Crystal record: PbFe2SnO6 (Fm-3m)

PbFe2SnO6 was derived from PbTi2SnO6 (Fm-3m; itself made from PbTiO3 by substitution) by replacing Ti by Fe.

The geometry is from PBEsol (VASP, 520 eV cutoff) under symmetry constraints. Single-point runs followed with PBE+U (GPAW; U = 4.0 eV on Fe 3d). Values from the machine-learned potential PET-OMat-S follow a separate relaxation.

Computing times, on virtual CPUs of a shared server
Method | k-points | One run
PBEsol (VASP) | 7×7×7 | not given
PBE+U (GPAW) | 7×7×7 | 5.6 min on 2 CPUs
r2SCAN (VASP) | 7×7×7 | not given
PET-OMat-S | n/a | under 1 s on 1 CPU
One run is the wall time to compute the 10-atom cell from scratch, at fixed geometry with those k-points, plus any analysis of its bands, orbitals and charges, which differs between methods.

A machine-learned potential finds that this structure, once disturbed, distorts and gains at least 305 meV per atom. PBEsol often misses the gap of magnetic compounds like this one. Bulk PbFe2SnO6 was computed with parallel spins. At its relaxed geometry under PBEsol, the lower of two antiparallel starts ends about 45 meV per magnetic atom higher, and no other order was tried.

data_PbFe2SnO6
_symmetry_space_group_name_H-M 'Fm-3m'
_symmetry_Int_Tables_number 225
_cell_length_a 7.604
_cell_length_b 7.604
_cell_length_c 7.604
_cell_angle_alpha 90
_cell_angle_beta 90
_cell_angle_gamma 90
loop_
_atom_site_label
_atom_site_fract_x
_atom_site_fract_y
_atom_site_fract_z
O1 0 0.25 0.25
Fe1 0.25 0.25 0.25
Sn1 0 0 0.5
Pb1 0 0 0

Property | Method and value
Formation energy (eV/atom) | PBEsol gives −1.190
Spin moment per atom (μB) | PBEsol gives 0.65, PBE+U gives 0.82
Volume per atom (Å³) | PBEsol gives 10.99, PET-OMat-S gives 11.97
Bulk modulus (GPa) | PET-OMat-S gives 138

It has no band gap in PBEsol, and the states at the Fermi level are mainly Fe d and O p.

At 0 K, PET-OMat-S finds it unstable, with imaginary vibration at the zone centre (down to 198i cm⁻¹).